Relaxed structures: ScAl5N6

Biaxial strain was applied to ScAl5N6 in the (110) plane. Positive strain is tensile. Indices refer to the conventional cell of the ordered crystal (P-4m2). The atoms and the rest of the lattice relaxed, so that the only stress is the imposed one.

ScAl5N6 (P-4m2), relaxed in MS1 (VASP):
{"group": "P-4m2", "cell": {"a": 3.152, "c": 13.447}, "sites": [["Al", "1d", 0, 0, 0.5], ["Al", "2e", 0, 0, 0.1809], ["Al", "2f", 0.5, 0.5, 0.3406], ["N", "2g", 0, 0.5, 0.1007], ["N", "2g", 0, 0.5, 0.4203], ["N", "2g", 0, 0.5, 0.739], ["Sc", "1b", 0.5, 0.5, 0]]}

ScAl5N6 (P-4m2), -1.6% biaxial strain in the (110) plane, relaxed in r2SCAN (VASP):
{"group": "C222", "cell": {"a": 4.374, "b": 4.522, "c": 13.196}, "sites": [["Al", "2d", 0, 0, 0.5], ["Al", "4i", 0, 0, 0.1807], ["Al", "4j", 0, 0.5, 0.3405], ["N", "4k", 0.25, 0.25, 0.2609], ["N", "4k", 0.25, 0.25, 0.5797], ["N", "4k", 0.25, 0.25, 0.8995], ["Sc", "2b", 0, 0.5, 0]]}

ScAl5N6 (P-4m2), -1.6% biaxial strain in the (110) plane, relaxed in PBEsol (VASP):
{"group": "C222", "cell": {"a": 4.378, "b": 4.531, "c": 13.198}, "sites": [["Al", "2d", 0, 0, 0.5], ["Al", "4i", 0, 0, 0.1798], ["Al", "4j", 0, 0.5, 0.3401], ["N", "4k", 0.25, 0.25, 0.2602], ["N", "4k", 0.25, 0.25, 0.58], ["N", "4k", 0.25, 0.25, 0.9008], ["Sc", "2b", 0, 0.5, 0]]}

ScAl5N6 (P-4m2), -1.6% biaxial strain in the (110) plane, relaxed in MS1 (VASP):
{"group": "C222", "cell": {"a": 4.386, "b": 4.535, "c": 13.232}, "sites": [["Al", "2d", 0, 0, 0.5], ["Al", "4i", 0, 0, 0.1812], ["Al", "4j", 0, 0.5, 0.3407], ["N", "4k", 0.25, 0.25, 0.2612], ["N", "4k", 0.25, 0.25, 0.5796], ["N", "4k", 0.25, 0.25, 0.899], ["Sc", "2b", 0, 0.5, 0]]}

ScAl5N6 (P-4m2), -0.8% biaxial strain in the (110) plane, relaxed in r2SCAN (VASP):
{"group": "C222", "cell": {"a": 4.409, "b": 4.484, "c": 13.304}, "sites": [["Al", "2d", 0, 0, 0.5], ["Al", "4i", 0, 0, 0.1806], ["Al", "4j", 0, 0.5, 0.3405], ["N", "4k", 0.25, 0.25, 0.2608], ["N", "4k", 0.25, 0.25, 0.5798], ["N", "4k", 0.25, 0.25, 0.8997], ["Sc", "2b", 0, 0.5, 0]]}

ScAl5N6 (P-4m2), -0.8% biaxial strain in the (110) plane, relaxed in PBEsol (VASP):
{"group": "C222", "cell": {"a": 4.414, "b": 4.491, "c": 13.305}, "sites": [["Al", "2d", 0, 0, 0.5], ["Al", "4i", 0, 0, 0.1797], ["Al", "4j", 0, 0.5, 0.34], ["N", "4k", 0.25, 0.25, 0.2601], ["N", "4k", 0.25, 0.25, 0.58], ["N", "4k", 0.25, 0.25, 0.901], ["Sc", "2b", 0, 0.5, 0]]}

ScAl5N6 (P-4m2), -0.8% biaxial strain in the (110) plane, relaxed in MS1 (VASP):
{"group": "C222", "cell": {"a": 4.422, "b": 4.497, "c": 13.339}, "sites": [["Al", "2d", 0, 0, 0.5], ["Al", "4i", 0, 0, 0.181], ["Al", "4j", 0, 0.5, 0.3407], ["N", "4k", 0.25, 0.25, 0.2611], ["N", "4k", 0.25, 0.25, 0.5797], ["N", "4k", 0.25, 0.25, 0.8991], ["Sc", "2b", 0, 0.5, 0]]}

ScAl5N6 (P-4m2), +0.8% biaxial strain in the (110) plane, relaxed in r2SCAN (VASP):
{"group": "C222", "cell": {"a": 4.403, "b": 4.48, "c": 13.518}, "sites": [["Al", "2d", 0, 0, 0.5], ["Al", "4i", 0, 0, 0.1803], ["Al", "4j", 0, 0.5, 0.3403], ["N", "4k", 0.25, 0.25, 0.1], ["N", "4k", 0.25, 0.25, 0.4201], ["N", "4k", 0.25, 0.25, 0.7395], ["Sc", "2b", 0, 0.5, 0]]}

ScAl5N6 (P-4m2), +0.8% biaxial strain in the (110) plane, relaxed in PBEsol (VASP):
{"group": "C222", "cell": {"a": 4.406, "b": 4.485, "c": 13.52}, "sites": [["Al", "2d", 0, 0, 0.5], ["Al", "4i", 0, 0, 0.1794], ["Al", "4j", 0, 0.5, 0.3399], ["N", "4k", 0.25, 0.25, 0.0987], ["N", "4k", 0.25, 0.25, 0.4199], ["N", "4k", 0.25, 0.25, 0.7402], ["Sc", "2b", 0, 0.5, 0]]}

ScAl5N6 (P-4m2), +0.8% biaxial strain in the (110) plane, relaxed in MS1 (VASP):
{"group": "C222", "cell": {"a": 4.416, "b": 4.493, "c": 13.554}, "sites": [["Al", "2d", 0, 0, 0.5], ["Al", "4i", 0, 0, 0.1807], ["Al", "4j", 0, 0.5, 0.3405], ["N", "4k", 0.25, 0.25, 0.1005], ["N", "4k", 0.25, 0.25, 0.4202], ["N", "4k", 0.25, 0.25, 0.7392], ["Sc", "2b", 0, 0.5, 0]]}

ScAl5N6 (P-4m2), +1.6% biaxial strain in the (110) plane, relaxed in r2SCAN (VASP):
{"group": "C222", "cell": {"a": 4.36, "b": 4.516, "c": 13.625}, "sites": [["Al", "2d", 0, 0, 0.5], ["Al", "4i", 0, 0, 0.1801], ["Al", "4j", 0, 0.5, 0.3402], ["N", "4k", 0.25, 0.25, 0.0998], ["N", "4k", 0.25, 0.25, 0.4201], ["N", "4k", 0.25, 0.25, 0.7396], ["Sc", "2b", 0, 0.5, 0]]}

ScAl5N6 (P-4m2), +1.6% biaxial strain in the (110) plane, relaxed in PBEsol (VASP):
{"group": "C222", "cell": {"a": 4.361, "b": 4.521, "c": 13.627}, "sites": [["Al", "2d", 0, 0, 0.5], ["Al", "4i", 0, 0, 0.1792], ["Al", "4j", 0, 0.5, 0.3398], ["N", "4k", 0.25, 0.25, 0.0985], ["N", "4k", 0.25, 0.25, 0.4199], ["N", "4k", 0.25, 0.25, 0.7403], ["Sc", "2b", 0, 0.5, 0]]}

ScAl5N6 (P-4m2), +1.6% biaxial strain in the (110) plane, relaxed in MS1 (VASP):
{"group": "C222", "cell": {"a": 4.374, "b": 4.529, "c": 13.662}, "sites": [["Al", "2d", 0, 0, 0.5], ["Al", "4i", 0, 0, 0.1805], ["Al", "4j", 0, 0.5, 0.3404], ["N", "4k", 0.25, 0.25, 0.1003], ["N", "4k", 0.25, 0.25, 0.4202], ["N", "4k", 0.25, 0.25, 0.7393], ["Sc", "2b", 0, 0.5, 0]]}

ScAl5N6 (P-4m2), +1.6% biaxial strain in the (110) plane, other dimensions held, relaxed in r2SCAN (VASP):
{"group": "C222", "cell": {"a": 4.445, "b": 4.516, "c": 13.625}, "sites": [["Al", "2d", 0, 0, 0.5], ["Al", "4i", 0, 0, 0.1802], ["Al", "4j", 0, 0.5, 0.3403], ["N", "4k", 0.25, 0.25, 0.0998], ["N", "4k", 0.25, 0.25, 0.4201], ["N", "4k", 0.25, 0.25, 0.7396], ["Sc", "2b", 0, 0.5, 0]]}

ScAl5N6 (P-4m2), +1.6% biaxial strain in the (110) plane, other dimensions held, relaxed in PBEsol (VASP):
{"group": "C222", "cell": {"a": 4.45, "b": 4.521, "c": 13.627}, "sites": [["Al", "2d", 0, 0, 0.5], ["Al", "4i", 0, 0, 0.1792], ["Al", "4j", 0, 0.5, 0.3398], ["N", "4k", 0.25, 0.25, 0.0985], ["N", "4k", 0.25, 0.25, 0.4199], ["N", "4k", 0.25, 0.25, 0.7402], ["Sc", "2b", 0, 0.5, 0]]}

ScAl5N6 (P-4m2), +1.6% biaxial strain in the (110) plane, other dimensions held, relaxed in MS1 (VASP):
{"group": "C222", "cell": {"a": 4.457, "b": 4.529, "c": 13.662}, "sites": [["Al", "2d", 0, 0, 0.5], ["Al", "4i", 0, 0, 0.1806], ["Al", "4j", 0, 0.5, 0.3405], ["N", "4k", 0.25, 0.25, 0.1003], ["N", "4k", 0.25, 0.25, 0.4202], ["N", "4k", 0.25, 0.25, 0.7392], ["Sc", "2b", 0, 0.5, 0]]}
